Crystal record: La4Ge2SSe (Cmmm)

La4Ge2SSe was derived from La4Ge2SSe (P2/m) by rearranging the Ge and Se atoms into a pattern of space group Cmmm.

How was it computed?
Structure relaxed by r2SCAN in our DFT code. Relaxed separately: the hybrid HSE06 (our DFT code), PBEsol (our DFT code) and the machine-learned potential PET-OMAD-S.

Computing times, on virtual CPUs of a shared Intel Xeon server
Method | k-points | One run
r2SCAN (our DFT code) | 5×5×8 | 2.1 min on 1 CPU
PBEsol (our DFT code) | 5×5×8 | 83 s on 1 CPU
SCAN (VASP) | 5×5×8 | not given
HSE06 (our DFT code) | 4×4×7 | 78 s on 4 CPUs
PET-OMAD-S | n/a | under 1 s on 1 CPU
One run is the wall time to compute the 8-atom cell from scratch, at fixed geometry with those k-points, plus any analysis of its bands, orbitals and charges, which differs between methods.

The formation energy's elemental references include the S8 molecule. HSE06 tends to make a metal's bands too wide and its moments too large, so a GGA is often nearer to measurement. The density of states is a broadened average over interpolated bands, and can be 20% or more from the value at the Fermi level itself. The k-mesh alone can make changes of about 3% in the density of states, so its trend here is hardly resolved.

Where are the atoms?
The crystal is orthorhombic (Cmmm). Its primitive cell in fractional coordinates:
a, b, c = 7.514, 7.514, 4.347 Å; α, β, γ = 90°, 90°, 109.27°
S 0.5 0.5 0
Se 0 0 0
Ge 0.5 0 0.5
Ge 0 0.5 0.5
La 0.2523 0.7477 0
La 0.7477 0.2523 0
La 0.7443 0.7443 0.5
La 0.2557 0.2557 0.5

What does the calculation predict?
Property | r2SCAN | HSE06 | PBEsol | PET-OMAD-S
Formation energy (eV/atom) | −1.724 | −1.678 | −1.509 | −1.413
Volume per atom (Å³) | 28.96 | 28.67 | 27.58 | 27.95
Bulk modulus (GPa) | n/a | 67 | 69 | 64
Density of states at E_F (states/eV per atom) | 0.24 | 0.17 | 0.31 | n/a
Shear modulus (GPa) | n/a | 40 | 38 | 15
Debye temperature from elasticity (K) | n/a | 282 | 272 | 178

It has no band gap in r2SCAN, and the states at the Fermi level are mainly La d and Ge p. It has none in HSE06 either.

What is known of its stability?
At 0 K, PBEsol finds no imaginary vibration at the zone centre.